BaTeO4 (I41/a)

This crystal was derived from BaWO4 (I41/a) by replacing W by Te.

How was it computed?
We optimised the atoms and lattice with plane-wave PBE in GPAW, keeping the symmetry. We then ran the hybrid r2SCANh (VASP) on the result. For comparison we relaxed it with the machine-learned potential MACE-MPA-0.

Computing times, on virtual CPUs of a shared server
Method | k-points | One run
PBE (GPAW) | 5×5×5 | 4.4 min on 6 CPUs
TPSS (VASP) | 5×5×5 | not given
r2SCANh (VASP) | 3×3×3 | not given
MACE-MPA-0 | n/a | under 1 s on 1 CPU
One run is the wall time to compute the 12-atom cell from scratch, at fixed geometry with those k-points, plus any analysis of its bands, orbitals and charges, which differs between methods.

Spin-orbit coupling is left out of the properties listed below, though the crystal holds Te.

Where are the atoms?
The crystal is tetragonal (I41/a). Its primitive cell in POSCAR format:
BaTeO4
1.0
0 -5.7472 0
-5.7472 0 0
2.8736 -2.8736 -6.4249
O Ba Te
8 2 2
Direct
0.6889 0.946 0.1561
0.155 0.2101 0.1561
0.595 0.5399 0.3439
0.804 0.595 0.6561
0.946 0.155 0.8439
0.2101 0.6889 0.8439
0.5399 0.0611 0.6561
0.0611 0.804 0.3439
0.25 0.25 0.5
0.5 0.5 0
0.75 0.75 0.5
0 0 0

Ba has 8 O at 2.80 Å; Te has 4 O at 1.84 Å.

What does the calculation predict?
Property | Method and value
Band gap (eV) | PBE gives 2.66, r2SCANh gives 4.14
Formation energy (eV/atom) | PBE gives −1.745
Volume per atom (Å³) | PBE gives 17.68, MACE-MPA-0 gives 17.96
Bulk modulus (GPa) | MACE-MPA-0 gives 57
Harmonic-mean electron mass (m_e) | PBE gives 0.510

In PBE the gap is nearly direct; the valence edge is mainly O p; the conduction edge is mainly O p and Te s.

What is known of its stability?
At 0 K, MACE-MPA-0 finds no imaginary vibration in a supercell of 48 atoms.